Relaxed structures: WPdNi6

In WPdNi6, one Pd atom in 4 was replaced by Co, In or Pt. All runs used one cell of 32 atoms, in which the atoms and the lattice relaxed.

WPdNi6 (P4/mmm), relaxed in PBEsol:
{"group": "P4/mmm", "cell": {"a": 3.587, "c": 7.15}, "sites": [["Ni", "1c", 0.5, 0.5, 0], ["Ni", "1d", 0.5, 0.5, 0.5], ["Ni", "4i", 0, 0.5, 0.242], ["Pd", "1b", 0, 0, 0.5], ["W", "1a", 0, 0, 0]]}

Co substituting for Pd in WPdNi6 (P4/mmm), 1 in 4, spin-polarized, relaxed in PBEsol:
{"group": "I4/mmm", "cell": {"a": 7.153, "c": 14.24}, "sites": [["Co", "2a", 0, 0, 0], ["Ni", "8f", 0.25, 0.25, 0.25], ["Ni", "8h", 0.2431, 0.2431, 0], ["Ni", "16n", 0, 0.245, 0.1272], ["Ni", "16n", 0, 0.2519, 0.3715], ["Pd", "2b", 0, 0, 0.5], ["Pd", "4c", 0, 0.5, 0], ["W", "4d", 0, 0.5, 0.25], ["W", "4e", 0, 0, 0.2513]]}

Co substituting for Pd in WPdNi6 (P4/mmm), 1 in 4, spin-polarized, relaxed in r2SCAN (doubtful):
{"group": "I4/mmm", "cell": {"a": 7.177, "c": 14.314}, "sites": [["Co", "2a", 0, 0, 0], ["Ni", "8f", 0.25, 0.25, 0.25], ["Ni", "8h", 0.2428, 0.2428, 0], ["Ni", "16n", 0, 0.2452, 0.128], ["Ni", "16n", 0, 0.2524, 0.3711], ["Pd", "2b", 0, 0, 0.5], ["Pd", "4c", 0, 0.5, 0], ["W", "4d", 0, 0.5, 0.25], ["W", "4e", 0, 0, 0.2516]]}

In substituting for Pd in WPdNi6 (P4/mmm), 1 in 4, relaxed in PBEsol:
{"group": "I4/mmm", "cell": {"a": 7.201, "c": 14.339}, "sites": [["In", "2a", 0, 0, 0], ["Ni", "8f", 0.25, 0.25, 0.25], ["Ni", "8h", 0.2467, 0.2467, 0.5], ["Ni", "16n", 0, 0.2504, 0.3707], ["Ni", "16n", 0, 0.2525, 0.1301], ["Pd", "2b", 0, 0, 0.5], ["Pd", "4c", 0, 0.5, 0], ["W", "4d", 0, 0.5, 0.25], ["W", "4e", 0, 0, 0.2505]]}

In substituting for Pd in WPdNi6 (P4/mmm), 1 in 4, relaxed in r2SCAN:
{"group": "I4/mmm", "cell": {"a": 7.224, "c": 14.381}, "sites": [["In", "2a", 0, 0, 0], ["Ni", "8f", 0.25, 0.25, 0.25], ["Ni", "8h", 0.2469, 0.2469, 0.5], ["Ni", "16n", 0, 0.2503, 0.3703], ["Ni", "16n", 0, 0.2523, 0.1304], ["Pd", "2b", 0, 0, 0.5], ["Pd", "4c", 0, 0.5, 0], ["W", "4d", 0, 0.5, 0.25], ["W", "4e", 0, 0, 0.2506]]}

Pt substituting for Pd in WPdNi6 (P4/mmm), 1 in 4, relaxed in PBEsol:
{"group": "I4/mmm", "cell": {"a": 7.178, "c": 14.312}, "sites": [["Ni", "8f", 0.25, 0.25, 0.25], ["Ni", "8h", 0.2494, 0.2494, 0], ["Ni", "16n", 0, 0.2497, 0.1292], ["Ni", "16n", 0, 0.25, 0.371], ["Pd", "2b", 0, 0, 0.5], ["Pd", "4c", 0, 0.5, 0], ["Pt", "2a", 0, 0, 0], ["W", "4d", 0, 0.5, 0.25], ["W", "4e", 0, 0, 0.2509]]}

Pt substituting for Pd in WPdNi6 (P4/mmm), 1 in 4, relaxed in r2SCAN:
{"group": "I4/mmm", "cell": {"a": 7.198, "c": 14.366}, "sites": [["Ni", "8f", 0.25, 0.25, 0.25], ["Ni", "8h", 0.2492, 0.2492, 0], ["Ni", "16n", 0, 0.2497, 0.1297], ["Ni", "16n", 0, 0.25, 0.3706], ["Pd", "2b", 0, 0, 0.5], ["Pd", "4c", 0, 0.5, 0], ["Pt", "2a", 0, 0, 0], ["W", "4d", 0, 0.5, 0.25], ["W", "4e", 0, 0, 0.2509]]}

Pt substituting for Pd in WPdNi6 (P4/mmm), 1 in 4, relaxed in HSE06:
{"group": "I4/mmm", "cell": {"a": 7.183, "c": 14.407}, "sites": [["Ni", "8f", 0.25, 0.25, 0.25], ["Ni", "8h", 0.2485, 0.2485, 0], ["Ni", "16n", 0, 0.2498, 0.1312], ["Ni", "16n", 0, 0.2499, 0.3692], ["Pd", "2b", 0, 0, 0.5], ["Pd", "4c", 0, 0.5, 0], ["Pt", "2a", 0, 0, 0], ["W", "4d", 0, 0.5, 0.25], ["W", "4e", 0, 0, 0.251]]}

Pt substituting for Pd in WPdNi6 (P4/mmm), 1 in 4, relaxed in HSEsol:
{"group": "I4/mmm", "cell": {"a": 7.113, "c": 14.267}, "sites": [["Ni", "8f", 0.25, 0.25, 0.25], ["Ni", "8h", 0.2488, 0.2488, 0], ["Ni", "16n", 0, 0.2498, 0.3696], ["Ni", "16n", 0, 0.2499, 0.1307], ["Pd", "2b", 0, 0, 0.5], ["Pd", "4c", 0, 0.5, 0], ["Pt", "2a", 0, 0, 0], ["W", "4d", 0, 0.5, 0.25], ["W", "4e", 0, 0, 0.2509]]}
